Relaxed structures: Cd2STe

One point defect at a time was put into Cd2STe: S vacancy (site 1 of 2); Te-on-S antisite (site 1 of 2). The perfect cell has 32 atoms. Its lattice was held, and the atoms relaxed.

Cd2STe (R3m), relaxed in PBEsol (VASP):
{"group": "R3m", "cell": {"a": 4.353, "c": 42.801}, "sites": [["Cd", "3a", 0, 0, 0.2499], ["Cd", "3a", 0, 0, 0.5086], ["Cd", "3a", 0, 0, 0.7505], ["Cd", "3a", 0, 0, 0.9917], ["S", "3a", 0, 0, 0.3091], ["S", "3a", 0, 0, 0.5674], ["Te", "3a", 0, 0, 0.0574], ["Te", "3a", 0, 0, 0.8155]]}

A neutral S vacancy (site 1 of 2) in Cd2STe (R3m), 32-atom cell, relaxed in PBEsol (VASP):
{"group": "R3m", "cell": {"a": 8.707, "c": 42.801}, "sites": [["Cd", "3a", 0, 0, 0.2512], ["Cd", "3a", 0, 0, 0.5072], ["Cd", "3a", 0, 0, 0.7503], ["Cd", "3a", 0, 0, 0.9678], ["Cd", "9b", 0.0057, 0.5029, 0.7471], ["Cd", "9b", 0.0111, 0.5056, 0.9959], ["Cd", "9b", 0.0116, 0.5058, 0.2527], ["Cd", "9b", 0.1669, 0.3338, 0.8421], ["S", "3a", 0, 0, 0.1921], ["S", "9b", 0.0029, 0.5014, 0.9356], ["S", "9b", 0.1673, 0.3347, 0.5266], ["Te", "3a", 0, 0, 0.4402], ["Te", "3a", 0, 0, 0.6855], ["Te", "9b", 0.0355, 0.5178, 0.6813], ["Te", "9b", 0.1677, 0.3354, 0.7763]]}

A neutral Te-on-S antisite (site 1 of 2) in Cd2STe (R3m), 32-atom cell, relaxed in PBEsol (VASP):
{"group": "R3m", "cell": {"a": 8.707, "c": 42.801}, "sites": [["Cd", "3a", 0, 0, 0.2492], ["Cd", "3a", 0, 0, 0.5071], ["Cd", "3a", 0, 0, 0.7494], ["Cd", "3a", 0, 0, 0.999], ["Cd", "9b", 0.0004, 0.5002, 0.5079], ["Cd", "9b", 0.0184, 0.5092, 0.2485], ["Cd", "9b", 0.1672, 0.3344, 0.0836], ["Cd", "9b", 0.1677, 0.3353, 0.3244], ["S", "3a", 0, 0, 0.1903], ["S", "9b", 0.0017, 0.5009, 0.9324], ["S", "9b", 0.0024, 0.5012, 0.1896], ["Te", "3a", 0, 0, 0.4425], ["Te", "3a", 0, 0, 0.6844], ["Te", "3a", 0, 0, 0.9346], ["Te", "9b", 0.0006, 0.5003, 0.4424], ["Te", "9b", 0.1714, 0.3429, 0.0191]]}
